Relaxed structures: Ba2CoPtO6

In Ba2CoPtO6, one Pt atom in 4 was replaced by Pd or W. All runs used one cell of 40 atoms, in which the atoms and the lattice relaxed.

Ba2CoPtO6 (I4/mmm), spin-polarized, not the ground state, relaxed in PBEsol:
{"group": "I4/mmm", "cell": {"a": 5.624, "c": 7.969}, "sites": [["Ba", "4d", 0, 0.5, 0.25], ["Co", "2a", 0, 0, 0], ["O", "4e", 0, 0, 0.2494], ["O", "8h", 0.249, 0.249, 0], ["Pt", "2b", 0, 0, 0.5]]}

Pd substituting for Pt in Ba2CoPtO6 (I4/mmm), 1 in 4, spin-polarized, not the ground state, relaxed in PBEsol:
{"group": "Pm-3m", "cell": {"a": 7.952}, "sites": [["Ba", "8g", 0.2518, 0.2518, 0.2518], ["Co", "1a", 0, 0, 0], ["Co", "3c", 0, 0.5, 0.5], ["O", "6e", 0, 0, 0.2496], ["O", "6f", 0.2422, 0.5, 0.5], ["O", "12h", 0, 0.2508, 0.5], ["Pd", "1b", 0.5, 0.5, 0.5], ["Pt", "3d", 0, 0, 0.5]]}

Pd substituting for Pt in Ba2CoPtO6 (I4/mmm), 1 in 4, spin-polarized, not the ground state, relaxed in r2SCAN (doubtful: the run may have ended in a false, metastable or unconverged electronic or spin state):
{"group": "Pm-3m", "cell": {"a": 8.015}, "sites": [["Ba", "8g", 0.2515, 0.2515, 0.2515], ["Co", "1a", 0, 0, 0], ["Co", "3c", 0, 0.5, 0.5], ["O", "6e", 0, 0, 0.2515], ["O", "6f", 0.2419, 0.5, 0.5], ["O", "12h", 0, 0.2481, 0.5], ["Pd", "1b", 0.5, 0.5, 0.5], ["Pt", "3d", 0, 0, 0.5]]}

W substituting for Pt in Ba2CoPtO6 (I4/mmm), 1 in 4, spin-polarized, not the ground state, relaxed in PBEsol:
{"group": "Pm-3m", "cell": {"a": 7.969}, "sites": [["Ba", "8g", 0.2469, 0.2469, 0.2469], ["Co", "1a", 0, 0, 0], ["Co", "3c", 0, 0.5, 0.5], ["O", "6e", 0, 0, 0.2486], ["O", "6f", 0.2587, 0.5, 0.5], ["O", "12h", 0, 0.252, 0.5], ["Pt", "3d", 0, 0, 0.5], ["W", "1b", 0.5, 0.5, 0.5]]}

W substituting for Pt in Ba2CoPtO6 (I4/mmm), 1 in 4, spin-polarized, not the ground state, relaxed in r2SCAN (doubtful: the run may have ended in a false, metastable or unconverged electronic or spin state):
{"group": "Pm-3m", "cell": {"a": 8.023}, "sites": [["Ba", "8g", 0.2476, 0.2476, 0.2476], ["Co", "1a", 0, 0, 0], ["Co", "3c", 0, 0.5, 0.5], ["O", "6e", 0, 0, 0.2495], ["O", "6f", 0.2603, 0.5, 0.5], ["O", "12h", 0, 0.2509, 0.5], ["Pt", "3d", 0, 0, 0.5], ["W", "1b", 0.5, 0.5, 0.5]]}
